Crystal record: La2PtCuP2 (P-6m2)

La2PtCuP2 was built from La2PtPdP2 (P-6m2) by replacing Pd by Cu.

The geometry is from r2SCAN (our DFT code, 500 eV cutoff) under symmetry constraints. Values from PBEsol (our DFT code) follow a separate relaxation.

Computing times, on virtual CPUs of a shared AMD EPYC server
Method | k-points | One run
r2SCAN (our DFT code) | 10×10×5 | 45 s on 1 CPU
PBEsol (our DFT code) | 10×10×5 | 33 s on 1 CPU
rMS-RPBEl (VASP) | 10×10×5 | not given
One run is the wall time to compute the 6-atom cell from scratch, at fixed geometry with those k-points, plus any analysis of its bands, orbitals and charges, which differs between methods.

The formation energy's elemental references include orthorhombic P. The plasma energy is the unscreened one, from the bands' slopes on the Fermi surface, which was sampled on a fine grid of its own, and not on the k-mesh. It is not the plasmon's energy, which is shifted by transitions between bands. Among metals that have been measured, Drude fits to optical data mostly come within 10% of such values for simple and noble metals. They are up to about 40% lower for transition metals and their compounds, and lower still for strongly correlated ones. The mean over directions is a root mean square, and can be far from the value in any one direction: here the values in the basal plane and along c differ by a factor of up to 1.8. Spin-orbit coupling can matter with Pt: in tests on metals with 5d elements, it lowered the plasma energy by 5% typically and 17% at most. The product ρλ of resistivity and mean free path follows from the Fermi surface alone, which was sampled on a fine grid of its own, and not on the k-mesh. It assumes one mean free path λ for all electrons, and gives neither ρ nor λ by itself. The smaller it is, the less resistivity a thin film's or wire's surfaces add. As a guide to real films it is rough: among metals that have been measured, fits to resistivity against thickness match it for some, and are larger for most, at times tenfold. The mean over directions is a harmonic one, and can be far from the value in any one direction: here the values in the basal plane and along c differ by a factor of up to 1.8. Spin-orbit coupling can matter with Pt: in tests on W and Pt, it raised ρλ by 10 to 25%.

data_La2PtCuP2
_symmetry_space_group_name_H-M 'P-6m2'
_symmetry_Int_Tables_number 187
_cell_length_a 4.13
_cell_length_b 4.13
_cell_length_c 8.479
_cell_angle_alpha 90
_cell_angle_beta 90
_cell_angle_gamma 120
loop_
_atom_site_label
_atom_site_fract_x
_atom_site_fract_y
_atom_site_fract_z
P1 0.3333 0.6667 0.5
P2 0.6667 0.3333 0
Cu1 0.3333 0.6667 0
La1 0 0 0.2554
Pt1 0.6667 0.3333 0.5

Property | Method and value
Formation energy (eV/atom) | r2SCAN gives −1.321, PBEsol gives −1.207
Volume per atom (Å³) | r2SCAN gives 20.88, PBEsol gives 20.19
Drude plasma energy (mean over directions), in eV | r2SCAN gives 2.49, PBEsol gives 2.49
Resistivity times mean free path, ρλ (mean over directions), in 10⁻¹⁶ Ω m² | r2SCAN gives 22.8, PBEsol gives 17.7

It has no band gap in r2SCAN.

At 0 K, PBEsol finds it unstable, with imaginary vibration at the zone centre (down to 107i cm⁻¹).